Relaxed structures: Ge3N4

In Ge3N4, one Ge atom in 12 was replaced by Si, Sb or Bi. All runs used one cell of 28 atoms, in which the atoms and the lattice relaxed.

Bi substituting for Ge in Ge3N4 (P63/m), 1 in 12, spin-polarized, relaxed in PBE (Quantum ESPRESSO):
28
Lattice="0 0 6.337 8.3121 0.0369 0 4.1876 7.0635 0" pbc="T T T"
N 7.114 1.934 0.58
Ge 8.671 2.898 0.728
N 2.582 0.215 0.793
N 8.291 4.706 0.77
N 3.058 4.863 0.759
Ge 6.566 5.414 0.783
Ge 9.754 5.853 0.777
Ge 2.551 1.223 2.376
Bi 5.948 1.837 2.376
N 9.369 2.361 2.376
N 3.872 2.49 2.376
Ge 3.818 4.326 2.376
N 5.671 4.85 2.376
N 9.707 6.772 2.376
N 2.582 0.215 3.96
Ge 8.671 2.898 4.024
N 8.291 4.706 3.983
N 3.058 4.863 3.994
Ge 6.566 5.414 3.969
Ge 9.754 5.853 3.976
N 7.114 1.934 4.173
Ge 2.773 1.223 5.545
Ge 5.981 1.613 5.545
N 4.266 2.374 5.545
N 9.717 2.547 5.545
Ge 3.914 4.23 5.545
N 5.672 4.918 5.545
N 9.661 6.873 5.545
